Computed properties of Mg3ZnSe4 (C2/m)

This crystal was derived from Mg3ZnO4 (C2/m; itself made from MgO by substitution) by replacing O by Se.

We optimised the atoms and lattice with plane-wave PBEsol in VASP, keeping the symmetry. We then ran the hybrid PBE0@PBE (GPAW) and rSCAN (GPAW) on the result. For comparison we relaxed it with the machine-learned potential MACE-MPA-0.

Computing times, on virtual CPUs of a shared Intel Xeon server
Method | k-points | One run
PBEsol (VASP) | 7×7×4 | not given
rSCAN (GPAW) | 7×7×4 | 32 min on 8 CPUs
PBE0@PBE (GPAW) | 4×4×2 | 7 min on 4 CPUs
MACE-MPA-0 | n/a | under 1 s on 1 CPU
One run is the wall time to compute the 8-atom cell from scratch, at fixed geometry with those k-points, plus any analysis of its bands, orbitals and charges, which differs between methods.

The PBE0@PBE k-mesh misses a band edge, which was reached by a step of 0.14 eV along the PBEsol bands.

The crystal is monoclinic (C2/m). Its primitive cell in POSCAR format:
Mg3ZnSe4
1.0
6.3398 -1.9118 0.0037
6.3398 1.9118 0.0037
-1.1489 0 6.5288
Se Mg Zn
4 3 1
Direct
0.8791 0.8791 0.6199
0.1209 0.1209 0.3801
0.3758 0.3758 0.1295
0.6242 0.6242 0.8705
0 0 0
0.2509 0.2509 0.7498
0.7491 0.7491 0.2502
0.5 0.5 0.5

Mg has 6 Se at 2.71 to 2.74 Å; Zn has 6 Se at 2.66 to 2.68 Å.

Property | Method and value
Band gap (eV) | PBEsol gives 0.82, PBE0@PBE gives 2.40, rSCAN gives 1.40
Formation energy (eV/atom) | PBEsol gives −1.036, MACE-MPA-0 gives −1.031
Volume per atom (Å³) | PBEsol gives 19.78, MACE-MPA-0 gives 20.46
Bulk modulus (GPa) | PBEsol gives 69, MACE-MPA-0 gives 64
Harmonic-mean electron mass (m_e) | PBEsol gives 0.261
Shear modulus (GPa) | PBEsol gives 42, MACE-MPA-0 gives 38

In PBEsol the gap is indirect; the valence edge is mainly Se p; the conduction edge is mainly Zn s and Mg s.

At 0 K, PBEsol finds no imaginary vibration at the zone centre.